Crystal record: SnWS4 (P-6m2)

SnWS4 was modelled from SnMoSe4 (P-6m2; itself made from MoS2 by substitution) by replacing Se by S, then replacing Mo by W.

How was it computed?
The geometry is from rVV10 (420 eV cutoff) under symmetry constraints. Single-point runs followed with the hybrid PBE0.

Computing times, on virtual CPUs of a shared Intel Xeon (Granite Rapids) server
Method | k-points | One run
rVV10 | 12×12×3 | 45 s on 1 CPU
r2SCAN | 12×12×3 | 28 s on 1 CPU
PBE0 | 7×7×2 | 2.6 min on 1 CPU
One run is the wall time to compute the 6-atom cell from scratch, at fixed geometry with those k-points, plus any analysis of its bands, orbitals and charges, which differs between methods.

The PBE0 k-mesh misses a band edge, which was reached by a step of 0.16 eV along the rVV10 bands. Spin-orbit coupling is left out of the properties listed below, though the crystal holds W. The formation energy's elemental references include the S8 molecule. The geometry comes from the rVV10 functional, which tends to make lattice constants too large, by up to about 3%.

Where are the atoms?
Hexagonal, P-6m2 (No. 187), with a = 3.427 Å, c = 12.251 Å
S 2i (2/3, 1/3, 0.3645), 2h (1/3, 2/3, 0.1239)
W 1e (2/3, 1/3, 0)
Sn 1d (1/3, 2/3, 1/2)

Sn has 6 S at 2.58 Å; W has 6 S at 2.49 Å.

What is known of its stability?
At 0 K, rVV10 finds a vibration that is very soft or unstable.

What does the calculation predict?
Property | Method and value
Band gap (eV) | rVV10 gives 0.00, PBE0 gives 1.10
Formation energy (eV/atom) | rVV10 gives −0.449
Volume per atom (Å³) | rVV10 gives 20.76
Highest TO phonon at Γ (cm⁻¹) | rVV10 gives 387

It has no band gap in rVV10.